Relaxed structures: Cd2SeTe

One point defect at a time was put into Cd2SeTe: Se-on-Te antisite; Cd interstitial; Te interstitial. The perfect cell has 32 atoms. Its lattice was held, and the atoms relaxed.

A neutral Se-on-Te antisite in Cd2SeTe (P-4m2), 32-atom cell, relaxed in r2SCAN (VASP):
{"group": "I-42m", "cell": {"a": 12.72, "c": 12.653}, "sites": [["Cd", "8i", 0.1192, 0.1192, 0.8728], ["Cd", "8i", 0.1259, 0.1259, 0.3663], ["Cd", "16j", 0.1244, 0.3736, 0.6349], ["Se", "2a", 0, 0, 0], ["Se", "16j", 0, 0.248, 0.7523], ["Te", "2b", 0, 0, 0.5], ["Te", "4c", 0, 0.5, 0], ["Te", "8i", 0.2483, 0.2483, 0.9998]]}

A neutral Se-on-Te antisite in Cd2SeTe (P-4m2), 32-atom cell, relaxed in PBEsol (VASP):
{"group": "I-42m", "cell": {"a": 12.604, "c": 12.546}, "sites": [["Cd", "8i", 0.1193, 0.1193, 0.8729], ["Cd", "8i", 0.1258, 0.1258, 0.3664], ["Cd", "16j", 0.1244, 0.3737, 0.6347], ["Se", "2a", 0, 0, 0], ["Se", "16j", 0, 0.2481, 0.7523], ["Te", "2b", 0, 0, 0.5], ["Te", "4c", 0, 0.5, 0], ["Te", "8i", 0.2484, 0.2484, 0.9998]]}

A neutral Cd interstitial in Cd2SeTe (P-4m2), 32-atom cell, relaxed in r2SCAN (VASP):
{"group": "I-42m", "cell": {"a": 12.72, "c": 12.653}, "sites": [["Cd", "2b", 0, 0, 0.5], ["Cd", "8i", 0.1241, 0.1241, 0.1327], ["Cd", "8i", 0.1309, 0.1309, 0.6351], ["Cd", "16j", 0.1206, 0.3733, 0.8651], ["Se", "4d", 0, 0.5, 0.25], ["Se", "4e", 0, 0, 0.247], ["Se", "8i", 0.2479, 0.2479, 0.2521], ["Te", "8f", 0, 0.2483, 0], ["Te", "8g", 0, 0.2599, 0.5]]}

A neutral Cd interstitial in Cd2SeTe (P-4m2), 32-atom cell, relaxed in PBEsol (VASP):
{"group": "I-42m", "cell": {"a": 12.604, "c": 12.546}, "sites": [["Cd", "2b", 0, 0, 0.5], ["Cd", "8i", 0.1238, 0.1238, 0.133], ["Cd", "8i", 0.1315, 0.1315, 0.6355], ["Cd", "16j", 0.1208, 0.3736, 0.8656], ["Se", "4d", 0, 0.5, 0.25], ["Se", "4e", 0, 0, 0.2487], ["Se", "8i", 0.2475, 0.2475, 0.2526], ["Te", "8f", 0, 0.2482, 0], ["Te", "8g", 0, 0.2584, 0.5]]}

A neutral Te interstitial in Cd2SeTe (P-4m2), 32-atom cell, relaxed in r2SCAN (VASP):
33
Lattice="0 8.9944 6.3266 -8.9944 0 6.3266 8.9944 0 6.3266" pbc="T T T"
Se -2.185 2.012 3.241
Cd 0.107 2.218 4.601
Cd -4.433 2.139 4.699
Te 0.181 0.041 6.34
Te 4.46 4.315 6.254
Te 0.082 4.451 6.321
Te -8.768 0.077 6.399
Te -4.428 4.394 6.382
Cd -2.14 8.923 7.892
Cd -1.983 0.466 8.006
Cd 6.728 4.05 7.954
Cd -2.162 4.714 7.987
Cd 2.38 0.068 8.09
Cd 2.302 4.449 8.053
Cd -6.619 4.479 8.102
Cd 2.422 8.945 8.132
Se 5.62 6.236 8.878
Se -6.656 2.223 9.498
Se 1.977 6.691 9.488
Se -6.376 6.766 9.471
Se -2.218 6.831 9.524
Se 2.328 2.263 9.58
Se -2.114 2.593 9.577
Cd -4.394 2.105 10.885
Cd 0.104 2.351 11.066
Cd 4.092 6.57 11.069
Cd -8.359 6.698 11.128
Cd -0.124 6.743 11.096
Cd -4.3 6.699 11.151
Te 4.528 8.904 12.633
Te 0.057 4.544 12.827
Te -4.311 8.974 12.799
Te -1.778 7.722 16.537
